Relaxed structures: BaTiO3

Superlattices of BaTiO3 and SrTiO3 were built with (111) interfaces. Each has n planes of Ba and then n of Sr, and n was varied. Each stands free: its atoms and lattice relaxed, so the two kinds of layer share one in-plane lattice. The two pure crystals are given unstrained, in the same structure.

BaSrTi2O6 (Fm-3m), 1 + 1 superlattice, unstable to distortion according to a learned potential, relaxed in PBE (Quantum ESPRESSO):
{"group": "Fm-3m", "cell": {"a": 7.97}, "sites": [["Ba", "4b", 0, 0, 0.5], ["O", "24d", 0, 0.25, 0.25], ["Sr", "4a", 0, 0, 0], ["Ti", "8c", 0.25, 0.25, 0.25]]}

BaSrTi2O6 (R-3m), 2 + 2 superlattice, unstable to distortion according to a learned potential, relaxed in PBE (Quantum ESPRESSO):
{"group": "R-3m", "cell": {"a": 5.637, "c": 27.563}, "sites": [["Ba", "6c", 0, 0, 0.375], ["O", "18h", 0.0029, 0.5015, 0.8739], ["O", "18h", 0.003, 0.5015, 0.6239], ["Sr", "6c", 0, 0, 0.1251], ["Ti", "3a", 0, 0, 0], ["Ti", "3b", 0, 0, 0.5], ["Ti", "6c", 0, 0, 0.2487]]}
